Relaxed structures from a DFT study of InGaZnO4 (R3m) with W on 25% of the In sites (3.1×10²¹ cm⁻³); crystal with Ga and Zn in separate layers, periodic array of neutral dopants, at the undoped r2SCAN lattice

They can include metastable forms, forms that only their symmetry keeps from distorting, and reference structures, such as a clean host or a free molecule. Many lattices were held, and may come from another functional.

A doped cell (Ga4In3WZn4O16, net moment 2.8 μB), relaxed in r2SCAN on the undoped crystal's lattice:
{"group": "R3m", "cell": {"a": 6.621, "c": 25.765}, "sites": [["Ga", "3a", 0, 0, 0.568], ["Ga", "9b", 0.001, 0.5005, 0.5688], ["In", "9b", 0.0005, 0.5003, 0.785], ["O", "3a", 0, 0, 0.0772], ["O", "3a", 0, 0, 0.4923], ["O", "3a", 0, 0, 0.6441], ["O", "3a", 0, 0, 0.9052], ["O", "9b", 0.0022, 0.5011, 0.9009], ["O", "9b", 0.0126, 0.5063, 0.4917], ["O", "9b", 0.1681, 0.3362, 0.9791], ["O", "9b", 0.1711, 0.3422, 0.4113], ["W", "3a", 0, 0, 0.784], ["Zn", "3a", 0, 0, 0.0003], ["Zn", "9b", 0.1677, 0.3353, 0.3344]]}
